Relaxed structures: InTi2N

The amount of C in InTi2N was varied, by putting it in place of one N atom in cells of 32 and 16 atoms. In each cell the atoms and the lattice relaxed.

C substituting for N in InTi2N (P63/mmc), 12.5% C, relaxed in PBE (VASP):
{"group": "P-3m1", "cell": {"a": 6.219, "c": 14.004}, "sites": [["C", "1a", 0, 0, 0], ["In", "2d", "1/3", "2/3", 0.251], ["In", "6i", 0.1667, 0.3335, 0.7498], ["N", "1b", 0, 0, 0.5], ["N", "3e", 0, 0.5, 0], ["N", "3f", 0, 0.5, 0.5], ["Ti", "2d", "1/3", "2/3", 0.5779], ["Ti", "2d", "1/3", "2/3", 0.9221], ["Ti", "6i", 0.1666, 0.3333, 0.4219], ["Ti", "6i", 0.1675, 0.335, 0.0786]]}

C substituting for N in InTi2N (P63/mmc), 25% C, relaxed in PBE (VASP):
16
Lattice="3.1221 0 0 -1.561 2.7038 0 0 0 27.9877" pbc="T T T"
C 0 0 0
Ti 0 1.803 1.116
In 1.561 0.901 3.546
Ti 0 1.803 5.958
N 0 0 7.033
Ti 1.561 0.901 8.115
In 0 1.803 10.514
Ti 1.561 0.901 12.913
N 0 0 13.994
Ti 0 1.803 15.075
In 1.561 0.901 17.474
Ti 0 1.803 19.873
N 0 0 20.954
Ti 1.561 0.901 22.03
In 0 1.803 24.442
Ti 1.561 0.901 26.872
